Relaxed structures: Mn2Ni

One point defect at a time was put into Mn2Ni: Mn vacancy (site 1 of 2); Mn-on-Ni antisite. The perfect cell has 24 atoms. Its lattice was held, and the atoms relaxed.

Mn2Ni (Pnma), spin-polarized, relaxed in PBEsol (doubtful):
{"group": "Pnma", "cell": {"a": 4.971, "b": 3.473, "c": 7.489}, "sites": [["Mn", "4c", 0.12, 0.75, 0.2443], ["Mn", "4c", 0.1334, 0.75, 0.9073], ["Ni", "4c", 0.1276, 0.75, 0.5802]]}

A neutral Mn vacancy (site 1 of 2) in Mn2Ni (Pnma), 24-atom cell, spin-polarized, relaxed in PBEsol (doubtful):
23
Lattice="-4.9706 3.4728 0 4.9706 3.4728 0 0 -3.4728 -7.489" pbc="T T T"
Ni -1.851 0.868 -6.892
Ni 3.088 0.868 -6.897
Mn 0.635 -2.605 -6.788
Mn 0.645 0.868 -6.799
Mn -0.583 -0.877 -5.665
Mn -0.583 2.614 -5.665
Mn 1.908 -0.875 -5.57
Mn 1.908 2.612 -5.57
Mn 3.175 0.868 -4.45
Mn -1.766 0.868 -4.445
Ni 0.681 0.868 -4.319
Ni 0.689 4.341 -4.336
Ni -0.614 -0.878 -3.172
Ni -0.614 2.614 -3.172
Mn -3.085 2.559 -2.995
Mn 1.886 2.65 -2.995
Mn 0.536 0.868 -1.855
Mn -1.904 4.341 -1.909
Mn 0.626 4.341 -1.825
Mn -0.758 2.549 -0.75
Mn 4.213 2.66 -0.75
Ni -3.171 2.628 -0.566
Ni 1.8 2.581 -0.566

A neutral Mn-on-Ni antisite in Mn2Ni (Pnma), 24-atom cell, spin-polarized, relaxed in PBEsol (doubtful):
24
Lattice="-4.9706 3.4728 0 4.9706 3.4728 0 0 -3.4728 -7.489" pbc="T T T"
Mn -1.859 0.868 -6.949
Ni 3.122 0.868 -6.884
Mn 0.68 -2.605 -6.797
Mn 0.64 0.868 -6.793
Mn -0.6 -0.882 -5.638
Mn 1.898 -0.864 -5.567
Mn -0.6 2.618 -5.638
Mn 1.898 2.6 -5.567
Mn -1.811 0.868 -4.454
Ni 0.63 0.868 -4.355
Mn 3.149 0.868 -4.427
Ni 0.642 4.341 -4.352
Ni -0.63 -0.859 -3.133
Mn -3.139 2.603 -3.06
Ni -0.63 2.595 -3.133
Mn 1.831 2.606 -3.06
Mn -1.891 0.868 -1.913
Mn -1.892 4.341 -1.945
Mn 0.608 0.868 -1.825
Mn 0.568 4.341 -1.827
Mn -0.672 2.619 -0.671
Mn -0.672 6.063 -0.671
Ni -3.12 2.6 -0.605
Ni 1.851 2.609 -0.605
